ZnAg7 (Pmm2)

This crystal was built from AuAg7 (Pmm2; itself made from Ag by substitution) by replacing Au by Zn.

How was it computed?
We optimised the atoms and lattice with plane-wave PBEsol in VASP, keeping the symmetry. For comparison we relaxed it with the machine-learned potential MACE-MPA-0.

Computing times, on virtual CPUs of a shared server
Method | k-points | One run
PBEsol (VASP) | 13×8×4 | 4.4 min on 1 CPU
MACE-MPA-0 | n/a | under 1 s on 1 CPU
One run is the wall time to compute the 8-atom cell from scratch, at fixed geometry with those k-points, plus any analysis of its bands, orbitals and charges, which differs between methods.

The density of states is a broadened average over interpolated bands, and can be 20% or more from the value at the Fermi level itself.

Where are the atoms?
The crystal is orthorhombic (Pmm2). Its primitive cell in extended XYZ format, in Å:
8
Lattice="2.8681 0 0 0 -4.6552 0 0 0 -9.7779" pbc="T T T"
Ag 0 -2.328 -8.195
Ag 0 0 -6.58
Ag 1.434 -2.328 -5.722
Ag 1.434 0 -4.056
Ag 0 -2.328 -3.262
Ag 0 0 -1.536
Ag 1.434 -2.328 -0.813
Zn 1.434 0 -8.948

What does the calculation predict?
Method | Formation energy (eV/atom) | Volume per atom (Å³) | Bulk modulus (GPa) | Density of states at E_F (states/eV per atom)
PBEsol | −0.014 | 16.32 | n/a | 0.26
MACE-MPA-0 | −0.010 | 17.64 | 78 | n/a

It has no band gap in PBEsol, and the states at the Fermi level are mainly Ag d and Ag p. The tight-binding model GFN1-xTB disagrees on the volume per atom, giving 19.14 Å³.

What is known of its stability?
At 0 K, MACE-MPA-0 finds no imaginary vibration in a supercell of 64 atoms.